Relaxed structures: In7NP3As3

In In7NP3As3, one In atom in 14 (site 7 of 7) was replaced by Si, Ti or Ga. All runs used one cell of 28 atoms, in which the atoms and the lattice relaxed.

In7NP3As3 (Imm2), relaxed in r2SCAN:
{"group": "Imm2", "cell": {"a": 4.157, "b": 4.158, "c": 40.652}, "sites": [["As", "2a", 0, 0, 0.1454], ["As", "2a", 0, 0, 0.2962], ["As", "2a", 0, 0, 0.5674], ["In", "2b", 0, 0.5, 0.1064], ["In", "2b", 0, 0.5, 0.2576], ["In", "2b", 0, 0.5, 0.383], ["In", "2b", 0, 0.5, 0.5284], ["In", "2b", 0, 0.5, 0.6844], ["In", "2b", 0, 0.5, 0.8349], ["In", "2b", 0, 0.5, 0.9552], ["N", "2a", 0, 0, 0.8592], ["P", "2a", 0, 0, 0.4191], ["P", "2a", 0, 0, 0.7209], ["P", "2a", 0, 0, 0.9918]]}

Si substituting for In (site 7 of 7) in In7NP3As3 (Imm2), 1 in 14, relaxed in r2SCAN:
28
Lattice="-4.1171 4.1317 0 -4.1174 -4.132 0 2.0587 2.066 20.3071" pbc="T T T"
P -4.117 0.172 0.467
P -4.117 3.96 0.467
In -4.117 -2.066 1.812
Si -4.117 2.066 1.783
P -5.994 2.066 3.09
P -2.24 2.066 3.09
In -6.176 0 4.686
In -2.059 0 4.686
N -4.117 -0.04 5.608
N 0 0.04 5.608
In -4.117 2.066 6.619
In -4.117 -2.066 6.659
As -6.164 2.062 8.256
As -2.07 2.069 8.256
In -6.176 0 9.842
In -2.059 0 9.829
P -4.111 -0.003 11.361
P -0.006 0.003 11.361
In -4.117 2.066 12.839
In 0 2.066 12.846
As -6.174 2.035 14.463
As -2.06 2.097 14.463
In -2.059 0 15.986
In -2.058 4.132 16.098
As -4.065 0 17.665
As -0.052 0 17.665
In -4.117 2.066 19.242
In 0 2.066 19.243

Si substituting for In (site 7 of 7) in In7NP3As3 (Imm2), 1 in 14, relaxed in PBEsol:
28
Lattice="-4.1065 4.1149 0 -4.1067 -4.1151 0 2.0533 2.0575 20.1951" pbc="T T T"
P -4.107 0.168 0.473
P -4.106 3.947 0.473
In -4.107 -2.058 1.812
Si -4.107 2.057 1.785
P -5.984 2.057 3.083
P -2.229 2.058 3.083
In -6.16 0 4.655
In -2.053 0 4.654
N -4.106 -0.039 5.576
N -0.001 0.039 5.576
In -4.107 -2.058 6.619
In -4.107 2.057 6.57
As -6.146 2.052 8.199
As -2.067 2.063 8.199
In -6.16 0 9.786
In -2.053 0 9.768
P -4.099 -0.004 11.288
P -0.008 0.004 11.288
In -4.107 2.057 12.762
In 0 2.057 12.771
As -6.157 2.018 14.379
As -2.056 2.097 14.379
In -2.053 0 15.889
In -2.053 4.115 16.026
As -4.047 -0.001 17.572
As -0.06 0 17.572
In -4.107 2.057 19.148
In 0 2.057 19.149

Ti substituting for In (site 7 of 7) in In7NP3As3 (Imm2), 1 in 14, spin-polarized, relaxed in r2SCAN:
28
Lattice="-4.1459 4.1468 0 -4.146 -4.1469 0 2.073 2.0734 20.2702" pbc="T T T"
P -4.146 0.061 0.402
P -4.146 4.085 0.402
In -4.146 -2.073 1.833
Ti -4.146 2.073 1.783
P -6.128 2.073 3.19
P -2.163 2.073 3.19
In -6.219 0 4.703
In -2.073 0 4.703
N -4.146 -0.014 5.674
N 0 0.014 5.674
In -4.146 -2.073 6.668
In -4.146 2.073 6.653
As -6.215 2.072 8.242
As -2.077 2.074 8.242
In -6.219 0 9.821
In -2.073 0 9.817
P -4.144 -0.001 11.316
P -0.002 0.001 11.316
In -4.146 2.073 12.805
In 0 2.073 12.808
As -6.218 2.066 14.401
As -2.074 2.081 14.401
In -2.073 0 15.973
In -2.073 4.147 16.001
As -4.133 0 17.58
As -0.013 0 17.58
In -4.146 2.073 19.167
In 0 2.073 19.168

Ti substituting for In (site 7 of 7) in In7NP3As3 (Imm2), 1 in 14, spin-polarized, relaxed in PBEsol:
28
Lattice="-4.1287 4.1275 0 -4.1287 -4.1276 0 2.0644 2.0638 20.1889" pbc="T T T"
P -4.129 0.072 0.416
P -4.129 4.055 0.416
In -4.129 -2.064 1.844
Ti -4.129 2.064 1.759
P -6.06 2.064 3.151
P -2.197 2.064 3.151
In -6.193 0 4.695
In -2.064 0 4.695
N -4.128 -0.019 5.64
N 0 0.019 5.64
In -4.129 -2.064 6.635
In -4.129 2.064 6.611
As -6.186 2.062 8.206
As -2.071 2.065 8.206
In -6.193 0 9.78
In -2.064 0 9.775
P -4.126 -0.002 11.27
P -0.002 0.002 11.27
In -4.129 2.064 12.749
In 0 2.064 12.754
As -6.192 2.054 14.346
As -2.066 2.074 14.346
In -2.064 0 15.91
In -2.064 4.128 15.944
As -4.113 0 17.52
As -0.015 0 17.52
In -4.129 2.064 19.103
In 0 2.064 19.104

Ga substituting for In (site 7 of 7) in In7NP3As3 (Imm2), 1 in 14, relaxed in r2SCAN:
28
Lattice="-4.133 4.1326 0 -4.133 -4.1326 0 2.0665 2.0663 20.2252" pbc="T T T"
P -4.133 0.104 0.434
P -4.133 4.028 0.434
In -4.133 -2.066 1.809
Ga -4.133 2.066 1.808
P -6.096 2.066 3.165
P -2.17 2.066 3.165
In -6.199 0 4.646
In -2.066 0 4.645
N -4.133 -0.02 5.627
N 0 0.02 5.627
In -4.133 -2.066 6.642
In -4.133 2.066 6.611
As -6.191 2.064 8.209
As -2.075 2.068 8.209
In -6.199 0 9.793
In -2.066 0 9.786
P -4.13 -0.002 11.289
P -0.003 0.002 11.289
In -4.133 2.066 12.783
In 0 2.066 12.788
As -6.198 2.05 14.38
As -2.068 2.083 14.38
In -2.066 0 15.944
In -2.066 4.133 16.003
As -4.107 0 17.568
As -0.026 0 17.568
In -4.133 2.066 19.161
In 0 2.066 19.162

Ga substituting for In (site 7 of 7) in In7NP3As3 (Imm2), 1 in 14, relaxed in PBEsol:
28
Lattice="-4.1148 4.1172 0 -4.1147 -4.1172 0 2.0574 2.0586 20.1605" pbc="T T T"
P -4.115 0.103 0.434
P -4.115 4.015 0.434
In -4.115 -2.059 1.804
Ga -4.115 2.059 1.803
P -6.071 2.058 3.155
P -2.159 2.059 3.155
In -6.172 0 4.63
In -2.057 0 4.629
N -4.114 -0.02 5.608
N 0 0.02 5.608
In -4.115 -2.059 6.618
In -4.115 2.059 6.583
As -6.162 2.056 8.184
As -2.068 2.061 8.184
In -6.172 0 9.764
In -2.057 0 9.755
P -4.111 -0.003 11.253
P -0.004 0.003 11.253
In -4.115 2.059 12.737
In 0 2.059 12.743
As -6.17 2.039 14.334
As -2.059 2.079 14.334
In -2.057 0 15.888
In -2.057 4.117 15.958
As -4.085 0 17.514
As -0.03 0 17.514
In -4.115 2.059 19.104
In 0 2.059 19.105
